Relaxed structures: Sc5GeSeS4

Biaxial strain was applied to Sc5GeSeS4 in the (010) plane. Positive strain is tensile. Indices refer to the conventional cell of the ordered crystal (C2/m). The atoms and the rest of the lattice relaxed, so that the only stress is the imposed one.

Sc5GeSeS4 (C2/m), relaxed in HSE06:
{"group": "C2/m", "cell": {"a": 11.879, "b": 5.251, "c": 7.504, "beta": 108.56}, "sites": [["Ge", "2b", 0, 0.5, 0], ["S", "4i", 0.1708, 0, 0.8414], ["S", "4i", 0.1721, 0, 0.3307], ["Sc", "2a", 0, 0, 0], ["Sc", "4i", 0.1644, 0.5, 0.8319], ["Sc", "4i", 0.1697, 0.5, 0.334], ["Se", "2d", 0, 0.5, 0.5]]}

Sc5GeSeS4 (C2/m), +1.2% biaxial strain in the (010) plane, relaxed in r2SCAN:
{"group": "C2/m", "cell": {"a": 12.048, "b": 5.24, "c": 7.608, "beta": 108.53}, "sites": [["Ge", "2b", 0, 0.5, 0], ["S", "4i", 0.1723, 0, 0.8444], ["S", "4i", 0.1739, 0, 0.3295], ["Sc", "2a", 0, 0, 0], ["Sc", "4i", 0.1628, 0.5, 0.8308], ["Sc", "4i", 0.1689, 0.5, 0.3333], ["Se", "2d", 0, 0.5, 0.5]]}

Sc5GeSeS4 (C2/m), +1.2% biaxial strain in the (010) plane, relaxed in PBEsol:
{"group": "C2/m", "cell": {"a": 11.868, "b": 5.183, "c": 7.502, "beta": 108.47}, "sites": [["Ge", "2b", 0, 0.5, 0], ["S", "4i", 0.1702, 0, 0.8414], ["S", "4i", 0.1709, 0, 0.3303], ["Sc", "2a", 0, 0, 0], ["Sc", "4i", 0.165, 0.5, 0.831], ["Sc", "4i", 0.1708, 0.5, 0.3351], ["Se", "2d", 0, 0.5, 0.5]]}

Sc5GeSeS4 (C2/m), +1.2% biaxial strain in the (010) plane, relaxed in HSE06:
{"group": "C2/m", "cell": {"a": 12.021, "b": 5.232, "c": 7.594, "beta": 108.56}, "sites": [["Ge", "2b", 0, 0.5, 0], ["S", "4i", 0.1725, 0, 0.8444], ["S", "4i", 0.1742, 0, 0.3298], ["Sc", "2a", 0, 0, 0], ["Sc", "4i", 0.1631, 0.5, 0.8313], ["Sc", "4i", 0.1689, 0.5, 0.3332], ["Se", "2d", 0, 0.5, 0.5]]}

Sc5GeSeS4 (C2/m), +2.4% biaxial strain in the (010) plane, relaxed in r2SCAN:
{"group": "C2/m", "cell": {"a": 12.191, "b": 5.221, "c": 7.699, "beta": 108.53}, "sites": [["Ge", "2b", 0, 0.5, 0], ["S", "4i", 0.1739, 0, 0.8472], ["S", "4i", 0.1759, 0, 0.3287], ["Sc", "2a", 0, 0, 0], ["Sc", "4i", 0.1616, 0.5, 0.8302], ["Sc", "4i", 0.1681, 0.5, 0.3325], ["Se", "2d", 0, 0.5, 0.5]]}

Sc5GeSeS4 (C2/m), +2.4% biaxial strain in the (010) plane, relaxed in PBEsol:
{"group": "C2/m", "cell": {"a": 12.009, "b": 5.167, "c": 7.591, "beta": 108.47}, "sites": [["Ge", "2b", 0, 0.5, 0], ["S", "4i", 0.1719, 0, 0.8445], ["S", "4i", 0.173, 0, 0.3293], ["Sc", "2a", 0, 0, 0], ["Sc", "4i", 0.1636, 0.5, 0.8303], ["Sc", "4i", 0.1702, 0.5, 0.3344], ["Se", "2d", 0, 0.5, 0.5]]}

Sc5GeSeS4 (C2/m), +2.4% biaxial strain in the (010) plane, relaxed in HSE06:
{"group": "C2/m", "cell": {"a": 12.164, "b": 5.213, "c": 7.684, "beta": 108.56}, "sites": [["Ge", "2b", 0, 0.5, 0], ["S", "4i", 0.1742, 0, 0.8473], ["S", "4i", 0.1763, 0, 0.329], ["Sc", "2a", 0, 0, 0], ["Sc", "4i", 0.1619, 0.5, 0.8308], ["Sc", "4i", 0.1681, 0.5, 0.3324], ["Se", "2d", 0, 0.5, 0.5]]}

Sc5GeSeS4 (C2/m), +3.6% biaxial strain in the (010) plane, relaxed in r2SCAN:
{"group": "C2/m", "cell": {"a": 12.334, "b": 5.202, "c": 7.789, "beta": 108.53}, "sites": [["Ge", "2b", 0, 0.5, 0], ["S", "4i", 0.1753, 0, 0.8498], ["S", "4i", 0.1778, 0, 0.3279], ["Sc", "2a", 0, 0, 0], ["Sc", "4i", 0.1605, 0.5, 0.8298], ["Sc", "4i", 0.1671, 0.5, 0.3318], ["Se", "2d", 0, 0.5, 0.5]]}

Sc5GeSeS4 (C2/m), +3.6% biaxial strain in the (010) plane, relaxed in PBEsol:
{"group": "C2/m", "cell": {"a": 12.15, "b": 5.151, "c": 7.68, "beta": 108.47}, "sites": [["Ge", "2b", 0, 0.5, 0], ["S", "4i", 0.1735, 0, 0.8475], ["S", "4i", 0.175, 0, 0.3283], ["Sc", "2a", 0, 0, 0], ["Sc", "4i", 0.1623, 0.5, 0.8297], ["Sc", "4i", 0.1694, 0.5, 0.3336], ["Se", "2d", 0, 0.5, 0.5]]}

Sc5GeSeS4 (C2/m), +3.6% biaxial strain in the (010) plane, relaxed in HSE06:
{"group": "C2/m", "cell": {"a": 12.306, "b": 5.194, "c": 7.774, "beta": 108.56}, "sites": [["Ge", "2b", 0, 0.5, 0], ["S", "4i", 0.1758, 0, 0.85], ["S", "4i", 0.1783, 0, 0.3282], ["Sc", "2a", 0, 0, 0], ["Sc", "4i", 0.1608, 0.5, 0.8303], ["Sc", "4i", 0.1671, 0.5, 0.3317], ["Se", "2d", 0, 0.5, 0.5]]}

Sc5GeSeS4 (C2/m), +3.6% biaxial strain in the (010) plane, other dimensions held, relaxed in r2SCAN:
{"group": "C2/m", "cell": {"a": 12.334, "b": 5.26, "c": 7.789, "beta": 108.53}, "sites": [["Ge", "2b", 0, 0.5, 0], ["S", "4i", 0.1754, 0, 0.8498], ["S", "4i", 0.1778, 0, 0.3278], ["Sc", "2a", 0, 0, 0], ["Sc", "4i", 0.1608, 0.5, 0.8301], ["Sc", "4i", 0.1673, 0.5, 0.3316], ["Se", "2d", 0, 0.5, 0.5]]}

Sc5GeSeS4 (C2/m), +3.6% biaxial strain in the (010) plane, other dimensions held, relaxed in PBEsol:
{"group": "C2/m", "cell": {"a": 12.15, "b": 5.2, "c": 7.68, "beta": 108.47}, "sites": [["Ge", "2b", 0, 0.5, 0], ["S", "4i", 0.1735, 0, 0.8475], ["S", "4i", 0.1751, 0, 0.3282], ["Sc", "2a", 0, 0, 0], ["Sc", "4i", 0.1625, 0.5, 0.83], ["Sc", "4i", 0.1696, 0.5, 0.3335], ["Se", "2d", 0, 0.5, 0.5]]}

Sc5GeSeS4 (C2/m), +3.6% biaxial strain in the (010) plane, other dimensions held, relaxed in HSE06:
{"group": "C2/m", "cell": {"a": 12.306, "b": 5.251, "c": 7.774, "beta": 108.56}, "sites": [["Ge", "2b", 0, 0.5, 0], ["S", "4i", 0.1758, 0, 0.8501], ["S", "4i", 0.1784, 0, 0.3282], ["Sc", "2a", 0, 0, 0], ["Sc", "4i", 0.1611, 0.5, 0.8307], ["Sc", "4i", 0.1673, 0.5, 0.3315], ["Se", "2d", 0, 0.5, 0.5]]}
